Relaxed structures: TaNbC2

The Nb and Ta atoms of TaNbC2 were arranged in different patterns on the sites that they share. All patterns used one cell of 12 atoms with 6 of these sites, and the atoms and the lattice relaxed.

TaNbC2 (Cm), relaxed in r2SCAN (VASP):
{"group": "Cm", "cell": {"a": 10.497, "b": 3.168, "c": 8.931, "beta": 115.15}, "sites": [["C", "2a", 0.0002, 0, 0.2501], ["C", "2a", 0.0026, 0, 0.7513], ["C", "2a", 0.1669, 0.5, 0.5834], ["C", "2a", 0.1691, 0.5, 0.0846], ["C", "2a", 0.3302, 0, 0.4138], ["C", "2a", 0.331, 0, 0.9168], ["Nb", "2a", 0.3358, 0, 0.6679], ["Nb", "2a", 0.498, 0.5, 0.5007], ["Nb", "2a", 0.4998, 0.5, 0.9983], ["Ta", "2a", 0.1659, 0.5, 0.8317], ["Ta", "2a", 0.166, 0.5, 0.3343], ["Ta", "2a", 0.3343, 0, 0.1671]]}

TaNbC2 (Cm), relaxed in PBEsol (VASP):
{"group": "Cm", "cell": {"a": 10.429, "b": 3.147, "c": 8.875, "beta": 115.16}, "sites": [["C", "2a", 0.0002, 0, 0.2501], ["C", "2a", 0.0019, 0, 0.751], ["C", "2a", 0.1669, 0.5, 0.5835], ["C", "2a", 0.1684, 0.5, 0.0842], ["C", "2a", 0.331, 0, 0.4146], ["C", "2a", 0.3315, 0, 0.9167], ["Nb", "2a", 0.3351, 0, 0.6675], ["Nb", "2a", 0.4987, 0.5, 0.5006], ["Nb", "2a", 0.4996, 0.5, 0.9986], ["Ta", "2a", 0.166, 0.5, 0.3339], ["Ta", "2a", 0.1661, 0.5, 0.8322], ["Ta", "2a", 0.3344, 0, 0.1672]]}

TaNbC2 (C2/m), R-3m order, relaxed in r2SCAN (VASP):
{"group": "C2/m", "cell": {"a": 5.475, "b": 3.167, "c": 5.477, "beta": 109.31}, "sites": [["C", "4i", 0.2485, 0.5, 0.2459], ["Nb", "2d", 0, 0.5, 0.5], ["Ta", "2a", 0, 0, 0]]}
